Relaxed structures: Si8C7Ge

In Si8C7Ge, one C atom in 14 (site 2 of 5) was replaced by B or N. All runs used one cell of 32 atoms, in which the atoms and the lattice relaxed.

Si8C7Ge (Pmm2), relaxed in r2SCAN+D3(BJ)-ATM:
{"group": "Pmm2", "cell": {"a": 3.126, "b": 6.386, "c": 9.037}, "sites": [["C", "1a", 0, 0, 0.0005], ["C", "1b", 0, 0.5, 0.0005], ["C", "1b", 0, 0.5, 0.502], ["C", "2h", 0.5, 0.2611, 0.7642], ["C", "2h", 0.5, 0.2629, 0.2365], ["Ge", "1a", 0, 0, 0.5038], ["Si", "1c", 0.5, 0, 0.3275], ["Si", "1c", 0.5, 0, 0.8772], ["Si", "1d", 0.5, 0.5, 0.3747], ["Si", "1d", 0.5, 0.5, 0.8859], ["Si", "2g", 0, 0.2573, 0.1179], ["Si", "2g", 0, 0.2813, 0.6453]]}

Si8C7Ge (Pmm2), relaxed in HSE06:
{"group": "Pmm2", "cell": {"a": 3.132, "b": 6.391, "c": 9.04}, "sites": [["C", "1a", 0, 0, 0.0007], ["C", "1b", 0, 0.5, 0.0004], ["C", "1b", 0, 0.5, 0.5023], ["C", "2h", 0.5, 0.2612, 0.7644], ["C", "2h", 0.5, 0.2632, 0.2363], ["Ge", "1a", 0, 0, 0.5031], ["Si", "1c", 0.5, 0, 0.327], ["Si", "1c", 0.5, 0, 0.8774], ["Si", "1d", 0.5, 0.5, 0.3749], ["Si", "1d", 0.5, 0.5, 0.886], ["Si", "2g", 0, 0.2575, 0.118], ["Si", "2g", 0, 0.2812, 0.6455]]}

B substituting for C (site 2 of 5) in Si8C7Ge (Pmm2), 1 in 14, relaxed in r2SCAN:
32
Lattice="6.263 0 0 0 6.4369 0.0059 -3.1315 0.0084 9.1427" pbc="T T T"
Si 0.007 1.653 1.059
Si 3.124 1.653 1.059
Si -0.002 4.77 1.065
Si 3.133 4.77 1.065
C 1.566 1.682 2.158
B 4.697 1.701 2.19
C 4.697 4.738 2.167
C 1.566 4.755 2.167
Si 1.566 0.011 2.98
Si 4.697 6.403 2.975
Si 1.566 3.216 3.443
Si 4.697 3.232 3.463
C 0.014 3.248 4.629
C 3.117 3.248 4.629
Ge 0 6.438 4.631
Ge 3.131 6.438 4.631
Si 0.003 1.827 5.897
Si 3.129 1.827 5.897
Si 0.018 4.639 5.92
Si 3.114 4.639 5.92
C -1.566 1.693 6.98
C 1.566 1.689 6.993
C -1.566 4.764 6.972
C 1.566 4.761 7.018
Si -1.566 6.432 8.017
Si 1.566 6.441 8.044
Si -1.566 3.236 8.084
Si 1.566 3.223 8.115
C -3.113 3.233 9.127
C -0.019 3.233 9.127
C -3.116 6.43 9.128
C -0.015 6.43 9.128

B substituting for C (site 2 of 5) in Si8C7Ge (Pmm2), 1 in 14, relaxed in PBEsol:
32
Lattice="6.2536 0 0 0 6.4333 0.0072 -3.1268 0.0103 9.1381" pbc="T T T"
Si 0.008 1.651 1.056
Si 3.119 1.651 1.056
Si -0.002 4.766 1.065
Si 3.128 4.766 1.065
C 1.563 1.688 2.157
B 4.69 1.708 2.191
C 1.563 4.745 2.167
C 4.69 4.726 2.167
Si 1.563 0.011 2.966
Si 4.69 6.398 2.961
Si 1.563 3.214 3.44
Si 4.69 3.234 3.466
C 0.015 3.249 4.625
C 3.112 3.249 4.625
Ge 0.001 6.437 4.63
Ge 3.126 6.437 4.63
Si 0.003 1.833 5.898
Si 3.124 1.833 5.898
Si 0.019 4.635 5.923
Si 3.107 4.635 5.923
C -1.563 1.691 6.979
C 1.563 1.687 6.993
C -1.563 4.766 6.971
C 1.563 4.762 7.022
Si -1.563 6.43 8.012
Si 1.563 6.44 8.041
Si -1.563 3.236 8.08
Si 1.563 3.221 8.114
C -3.108 3.232 9.123
C -0.019 3.232 9.123
C -3.111 6.428 9.129
C -0.016 6.428 9.129

B substituting for C (site 2 of 5) in Si8C7Ge (Pmm2), 1 in 14, relaxed in r2SCAN+D3(BJ)-ATM:
32
Lattice="6.2459 0 0 0 6.4201 0.0061 -3.1229 0.0087 9.1191" pbc="T T T"
Si 0.007 1.648 1.056
Si 3.116 1.648 1.056
Si -0.002 4.758 1.062
Si 3.125 4.758 1.062
C 1.561 1.679 2.153
B 4.684 1.698 2.185
C 1.561 4.741 2.162
C 4.684 4.724 2.162
Si 1.561 0.011 2.972
Si 4.684 6.386 2.966
Si 1.561 3.207 3.433
Si 4.684 3.224 3.454
C 0.014 3.24 4.616
C 3.108 3.24 4.616
Ge 0 6.422 4.619
Ge 3.123 6.422 4.619
Si 0.003 1.823 5.882
Si 3.12 1.823 5.882
Si 0.018 4.627 5.906
Si 3.105 4.627 5.906
C -1.561 1.687 6.962
C 1.561 1.684 6.976
C 1.561 4.75 7.001
C -1.561 4.753 6.954
Si -1.561 6.416 7.997
Si 1.561 6.424 8.023
Si -1.561 3.228 8.064
Si 1.561 3.214 8.095
C -3.104 3.225 9.104
C -0.019 3.225 9.104
C -3.108 6.414 9.106
C -0.015 6.414 9.106

B substituting for C (site 2 of 5) in Si8C7Ge (Pmm2), 1 in 14, relaxed in HSE06:
32
Lattice="6.2468 0 0 0 6.4273 0.0067 -3.1234 0.0095 9.1305" pbc="T T T"
Si 0.008 1.651 1.056
Si 3.115 1.651 1.056
Si -0.001 4.761 1.063
Si 3.125 4.761 1.063
C 1.562 1.684 2.154
B 4.685 1.703 2.186
C 1.562 4.744 2.164
C 4.685 4.725 2.164
Si 1.562 0.011 2.962
Si 4.685 6.391 2.958
Si 1.562 3.211 3.439
Si 4.685 3.229 3.463
C 0.015 3.245 4.625
C 3.108 3.245 4.625
Ge 0 6.43 4.625
Ge 3.123 6.43 4.625
Si 0.003 1.828 5.893
Si 3.121 1.828 5.893
Si 0.019 4.631 5.917
Si 3.105 4.631 5.917
C -1.562 1.69 6.973
C 1.562 1.687 6.987
C -1.562 4.758 6.965
C 1.562 4.755 7.014
Si -1.562 6.423 8.008
Si 1.562 6.433 8.036
Si -1.562 3.233 8.074
Si 1.562 3.218 8.106
C -3.104 3.229 9.114
C -0.019 3.229 9.114
C -3.108 6.422 9.12
C -0.016 6.422 9.12

N substituting for C (site 2 of 5) in Si8C7Ge (Pmm2), 1 in 14, relaxed in r2SCAN:
32
Lattice="6.2632 0 0 0 6.397 0.0133 -3.1316 0.0188 9.0215" pbc="T T T"
C 3.141 0 0.013
C 6.253 0 0.013
C 3.144 3.186 0.026
C 6.251 3.186 0.026
Si 0.021 1.631 1.056
Si 3.111 1.631 1.056
Si 0.001 4.748 1.076
Si 3.131 4.748 1.076
N 4.697 1.666 2.1
C 1.566 4.717 2.144
C 4.697 4.71 2.144
C 1.566 1.68 2.151
Si 4.697 0.009 2.937
Si 1.566 6.39 2.987
Si 1.566 3.206 3.384
Si 4.697 3.279 3.426
Ge -0.017 0.026 4.535
Ge 3.148 0.026 4.535
C -0.003 3.208 4.525
C 3.135 3.208 4.525
Si -0.003 1.813 5.83
Si 3.134 1.813 5.83
Si -0.01 4.616 5.828
Si 3.142 4.616 5.828
C -1.566 1.684 6.902
C 1.566 1.686 6.891
C -1.566 4.737 6.918
C 1.566 4.748 6.892
Si -1.566 0.021 7.916
Si 1.566 0.017 7.903
Si -1.566 3.202 8.009
Si 1.566 3.215 7.99

N substituting for C (site 2 of 5) in Si8C7Ge (Pmm2), 1 in 14, relaxed in PBEsol:
32
Lattice="6.2311 0 0 0 6.4002 0.0117 -3.1156 0.0166 9.0299" pbc="T T T"
C 3.127 0.001 0.017
C 6.22 0.001 0.017
C 3.128 3.188 0.027
C 6.219 3.188 0.027
Si 0.02 1.634 1.056
Si 3.095 1.634 1.056
Si 0.001 4.751 1.072
Si 3.115 4.751 1.072
N 4.673 1.69 2.109
C 1.558 4.715 2.148
C 4.673 4.699 2.143
C 1.558 1.689 2.157
Si 4.673 0.009 2.897
Si 1.558 6.395 2.966
Si 1.558 3.209 3.389
Si 4.673 3.269 3.42
Ge -0.028 0.023 4.548
Ge 3.144 0.023 4.548
C -0.003 3.206 4.527
C 3.119 3.206 4.527
Si -0.004 1.821 5.841
Si 3.119 1.821 5.841
Si -0.012 4.604 5.838
Si 3.127 4.604 5.838
C -1.558 1.682 6.915
C 1.558 1.682 6.9
C -1.558 4.739 6.929
C 1.558 4.751 6.899
Si -1.558 0.019 7.924
Si 1.558 0.015 7.907
Si -1.558 3.202 8.019
Si 1.558 3.215 7.997

N substituting for C (site 2 of 5) in Si8C7Ge (Pmm2), 1 in 14, relaxed in r2SCAN+D3(BJ)-ATM:
32
Lattice="6.2451 0 0 0 6.3806 0.0121 -3.1225 0.0171 8.9973" pbc="T T T"
C 3.133 0.001 0.015
C 6.235 0.001 0.015
C 3.135 3.178 0.025
C 6.232 3.178 0.025
Si 0.021 1.628 1.054
Si 3.102 1.628 1.054
Si 0.001 4.736 1.073
Si 3.122 4.736 1.073
C 1.561 1.677 2.146
N 4.684 1.668 2.098
C 1.561 4.704 2.138
C 4.684 4.695 2.137
Si 4.684 0.008 2.926
Si 1.561 6.373 2.976
Si 1.561 3.198 3.374
Si 4.684 3.264 3.411
Ge -0.018 0.024 4.523
Ge 3.14 0.024 4.523
C -0.004 3.197 4.511
C 3.126 3.197 4.511
Si -0.003 1.808 5.814
Si 3.125 1.808 5.814
Si -0.011 4.601 5.812
Si 3.133 4.601 5.812
C -1.561 1.678 6.884
C 1.561 1.679 6.873
C -1.561 4.725 6.9
C 1.561 4.735 6.872
Si -1.561 0.019 7.895
Si 1.561 0.015 7.881
Si -1.561 3.193 7.988
Si 1.561 3.206 7.968

N substituting for C (site 2 of 5) in Si8C7Ge (Pmm2), 1 in 14, relaxed in HSE06:
32
Lattice="6.2486 0 0 0 6.3879 0.0116 -3.1243 0.0164 9.0022" pbc="T T T"
C 3.135 0.001 0.017
C 6.238 0.001 0.017
C 3.137 3.182 0.025
C 6.236 3.182 0.025
Si 0.02 1.632 1.055
Si 3.104 1.632 1.055
Si 0 4.741 1.072
Si 3.124 4.741 1.072
C 1.562 1.68 2.147
N 4.686 1.673 2.098
C 1.562 4.707 2.138
C 4.686 4.699 2.136
Si 4.686 0.012 2.914
Si 1.562 6.38 2.969
Si 1.562 3.201 3.378
Si 4.686 3.268 3.413
Ge -0.02 0.023 4.523
Ge 3.144 0.023 4.523
C -0.004 3.2 4.515
C 3.128 3.2 4.515
Si -0.003 1.811 5.82
Si 3.127 1.811 5.82
Si -0.012 4.604 5.817
Si 3.136 4.604 5.817
C -1.562 1.68 6.89
C 1.562 1.682 6.878
C -1.562 4.728 6.906
C 1.562 4.739 6.876
Si -1.562 0.019 7.901
Si 1.562 0.014 7.885
Si -1.562 3.195 7.994
Si 1.562 3.209 7.972
